Computed properties of CrSbI (P-6m2)

This crystal was built from WAsI (P-6m2; itself made from WSe2 by substitution) by replacing As by Bi, then replacing Bi by Sb, then replacing W by Cr.

VASP relaxed the cell in rev-vdW-DF2, with PBE PAW potentials (Cr_pv, Sb, I), a 500 eV cutoff, Gaussian smearing of 0.1 eV. That geometry also served for r2SCAN (VASP).

Computing times, on virtual CPUs of a shared server
Method | k-points | One run
rev-vdW-DF2 (VASP) | 12×12×3 | 4.3 min on 8 CPUs
r2SCAN (VASP) | 12×12×3 | 9.2 min on 2 CPUs
One run is the wall time to compute the 6-atom cell from scratch, at fixed geometry with those k-points, plus any analysis of its bands, orbitals and charges, which differs between methods.

The cell's proportions changed by 29% as it relaxed. A machine-learned potential finds that this structure, once disturbed, distorts and gains at least 48 meV per atom. The density of states is a broadened average over interpolated bands, and can be 20% or more from the value at the Fermi level itself. The formation energy's elemental references include the I2 molecule. The spins were started parallel, and another order may lie lower.

The crystal is hexagonal (P-6m2). Its primitive cell in JSON:
{"lattice_angstrom": [[3.8847, 0.0, 0.0], [-1.9424, 3.3643, 0.0], [0.0, 0.0, 13.1649]], "species": ["Sb", "Sb", "I", "I", "Cr", "Cr"], "fractional": [[0.3333, 0.6667, 0.1122], [0.3333, 0.6667, 0.8878], [0.0, 0.0, 0.6374], [0.0, 0.0, 0.3626], [0.3333, 0.6667, 0.5], [0.0, 0.0, 0.0]]}

Property | rev-vdW-DF2 | r2SCAN
Formation energy (eV/atom) | 0.053 | n/a
Spin moment per atom (μB) | 1.03 | 1.12
Volume per atom (Å³) | 28.68 | n/a
Density of states at E_F (states/eV per atom) | 0.77 | 0.75

It has no band gap in rev-vdW-DF2, and the states at the Fermi level are mainly Cr d.

In rev-vdW-DF2 it is unstable against its elements.